Relaxed structures: WS2

Biaxial strain was applied to WS2 in the (0001) plane. Positive strain is tensile. The atoms and the rest of the lattice relaxed, so that the only stress is the imposed one.

WS2 (R3m), -1.2% biaxial strain in the (0001) plane, relaxed in PBE+D3(BJ) (VASP):
{"group": "R3m", "cell": {"a": 3.119, "c": 18.217}, "sites": [["S", "3a", 0, 0, 0.5789], ["S", "3a", 0, 0, 0.7531], ["W", "3a", 0, 0, 0.9993]]}

WS2 (R3m), -2.4% biaxial strain in the (0001) plane, relaxed in PBE+D3(BJ) (VASP):
{"group": "R3m", "cell": {"a": 3.081, "c": 18.327}, "sites": [["S", "3a", 0, 0, 0.2467], ["S", "3a", 0, 0, 0.4214], ["W", "3a", 0, 0, 0.0007]]}

WS2 (R3m), -3.6% biaxial strain in the (0001) plane, relaxed in PBE+D3(BJ) (VASP):
{"group": "R3m", "cell": {"a": 3.043, "c": 18.441}, "sites": [["S", "3a", 0, 0, 0.5784], ["S", "3a", 0, 0, 0.7536], ["W", "3a", 0, 0, 0.9993]]}

WS2 (R3m), -3.6% biaxial strain in the (0001) plane, other dimensions held, relaxed in PBE+D3(BJ) (VASP):
{"group": "R3m", "cell": {"a": 3.043, "c": 18.106}, "sites": [["S", "3a", 0, 0, 0.5769], ["S", "3a", 0, 0, 0.755], ["W", "3a", 0, 0, 0.9994]]}
